Orthorhombic In2GaAl2Sb5 from first principles

The starting structure is that of GaAl4Sb5 (Imm2), with half of the Al replaced by In in one ordered arrangement.

VASP relaxed the cell in PBEsol, with PBE PAW potentials (Al, Ga_d, In_d, Sb), a 450 eV cutoff, Gaussian smearing of 0.02 eV. That geometry also served for the hybrid HSE06@PBE (GPAW) and mBJ (VASP). A copy was also relaxed with the machine-learned potential PET-OMat-S.

Computing times, on virtual CPUs of a shared server
Method | k-points | One run
PBEsol (VASP) | 6×6×6 | not given
mBJ (VASP) | 6×6×6 | not given
HSE06@PBE (GPAW) | 3×3×3 | 14 min on 4 CPUs
PET-OMat-S | n/a | under 1 s on 1 CPU
One run is the wall time to compute the 10-atom cell from scratch, at fixed geometry with those k-points, plus any analysis of its bands, orbitals and charges, which differs between methods.

Orthorhombic, Imm2 (No. 44), with a = 4.453 Å, b = 22.219 Å, c = 6.298 Å
Al 4d (0, 0.2001, 0.000)
Ga 2a (0, 0, 0.999)
In 4d (0, 0.3980, 0.001)
Sb 2b (0, 1/2, 0.265), 4d (0, 0.0994, 0.231), 4d (0, 0.2947, 0.262)

Al has 4 Sb at 2.67 to 2.69 Å; In has 4 Sb at 2.80 to 2.82 Å; Ga has 4 Sb at 2.65 to 2.67 Å.

Band gap (eV): PBEsol gives 0.31, HSE06@PBE gives 1.00, mBJ gives 1.02
Formation energy (eV/atom): PBEsol gives −0.091, PET-OMat-S gives −0.122
Volume per atom (Å³): PBEsol gives 31.15, PET-OMat-S gives 32.54
Bulk modulus (GPa): PET-OMat-S gives 42
Harmonic-mean electron mass (m_e): PBEsol gives 0.026
Harmonic-mean hole mass (m_e): PBEsol gives 0.06

In PBEsol the gap is direct; the valence edge is mainly Sb p.

At 0 K, PET-OMat-S finds no imaginary vibration in a supercell of 40 atoms.